Relaxed structures: GeSiO4

In GeSiO4, one O atom in 16 (site 1 of 2) was replaced by N or P. All runs used one cell of 24 atoms, in which the atoms and the lattice relaxed.

N substituting for O (site 1 of 2) in GeSiO4 (C2221), 1 in 16, spin-polarized, relaxed in r2SCAN:
24
Lattice="0.0316 7.0558 -0.0105 -7.0982 -0.0315 0.0264 3.507 -3.5226 6.9123" pbc="T T T"
Si -5.794 -0.03 0.047
N -3.242 2.21 0.222
O -6.728 5.754 0.326
O -1.3 3.807 1.319
O -4.918 0.203 1.389
Ge -3.577 1.271 1.738
Ge 0.038 4.843 1.717
O -2.224 0.249 2.142
O -5.706 3.797 2.134
O -0.362 -1.281 3.142
O -3.958 2.18 3.177
Si -1.323 -0.015 3.464
Si -4.859 3.49 3.485
O -0.399 1.279 3.785
O -3.892 4.747 3.822
O -2.208 -0.311 4.789
O 1.299 3.274 4.756
Ge -3.542 -1.333 5.212
Ge -0.027 2.239 5.178
O 2.223 -0.262 5.586
O -1.379 3.231 5.611
O -3.202 -2.248 6.647
O 0.381 1.316 6.597
Si 1.32 0.033 6.898

N substituting for O (site 1 of 2) in GeSiO4 (C2221), 1 in 16, spin-polarized, relaxed in PBEsol:
24
Lattice="0.0258 7.0849 -0.0079 -7.1238 -0.0257 0.0244 3.5249 -3.5374 6.9735" pbc="T T T"
Si -5.797 -0.026 0.046
N -3.263 2.233 0.222
O -6.751 5.785 0.328
O -1.302 3.823 1.334
O -4.927 0.207 1.4
Ge -3.59 1.299 1.746
Ge 0.032 4.878 1.736
O -2.236 0.262 2.158
O -5.735 3.828 2.157
O -0.376 -1.281 3.169
O -3.987 2.193 3.203
Si -1.343 -0.009 3.491
Si -4.891 3.51 3.515
O -0.404 1.285 3.817
O -3.908 4.765 3.856
O -2.224 -0.304 4.829
O 1.3 3.288 4.804
Ge -0.026 2.236 5.225
Ge -3.549 -1.35 5.257
O 2.232 -0.28 5.638
O -1.377 3.242 5.662
O -3.194 -2.253 6.705
O 0.4 1.323 6.657
Si 1.339 0.027 6.964

P substituting for O (site 1 of 2) in GeSiO4 (C2221), 1 in 16, spin-polarized, relaxed in r2SCAN:
24
Lattice="0.1552 7.2197 -0.0991 -7.2316 -0.1555 0.093 3.445 -3.6315 7.0813" pbc="T T T"
Si -5.922 -0.149 0.162
O -6.771 5.83 0.365
O -1.169 3.966 1.288
O -5.063 0.09 1.515
Ge 0.172 5.013 1.682
Ge -3.698 1.177 1.855
O -5.684 3.859 2.131
O -2.412 0.107 2.383
O -0.357 -1.308 3.208
O -4.12 2.11 3.284
Si -1.424 -0.162 3.629
Si -5.001 3.442 3.551
O -0.566 1.16 3.998
O -4.039 4.655 4.031
O 1.103 3.336 4.593
O -2.223 -0.668 4.943
Ge -0.071 2.244 5.248
Ge -3.634 -1.551 5.415
O 2.451 -0.143 5.705
O -1.46 3.116 5.804
O 0.615 1.483 6.654
O -3.354 -2.454 6.877
P 0.094 -1.582 6.874
Si 1.476 0.147 6.976

P substituting for O (site 1 of 2) in GeSiO4 (C2221), 1 in 16, spin-polarized, relaxed in PBEsol:
24
Lattice="0.1258 7.222 -0.0984 -7.2261 -0.1263 0.091 3.4597 -3.646 7.1045" pbc="T T T"
Si -5.912 -0.137 0.158
O -6.81 5.843 0.348
O -1.196 3.936 1.298
O -5.066 0.08 1.531
Ge 0.138 5.01 1.689
Ge -3.711 1.203 1.858
O -5.701 3.884 2.141
O -2.41 0.133 2.386
O -0.367 -1.314 3.225
O -4.147 2.119 3.306
Si -1.418 -0.136 3.636
Si -5.006 3.475 3.565
O -0.526 1.182 3.982
O -4.004 4.681 4.012
O 1.111 3.383 4.65
O -2.201 -0.614 4.984
Ge -0.059 2.248 5.27
Ge -3.609 -1.539 5.431
O 2.436 -0.176 5.71
O -1.467 3.117 5.813
O 0.621 1.479 6.684
O -3.33 -2.444 6.902
P 0.039 -1.581 6.88
Si 1.467 0.117 6.995
